Relaxed structures: LiBSe2

In LiBSe2, every Se atom was replaced by S or Te. Each began in the structure of LiBSe2, and the atoms and the lattice relaxed within its symmetry.

LiBTe2 (R3m), unstable to distortion according to a learned potential, relaxed in PBE (GPAW):
{"group": "R3m", "cell": {"a": 3.905, "c": 21.602}, "sites": [["B", "3a", 0, 0, 0.2413], ["Li", "3a", 0, 0, 0.7491], ["Te", "3a", 0, 0, 0.1414], ["Te", "3a", 0, 0, 0.6183]]}

LiBS2 (R3m), held on the lattice of LiBSe2, relaxed in PBE (GPAW):
{"group": "R3m", "cell": {"a": 3.606, "c": 19.763}, "sites": [["B", "3a", 0, 0, 0.765], ["Li", "3a", 0, 0, 0.2416], ["S", "3a", 0, 0, 0.3884], ["S", "3a", 0, 0, 0.8549]]}
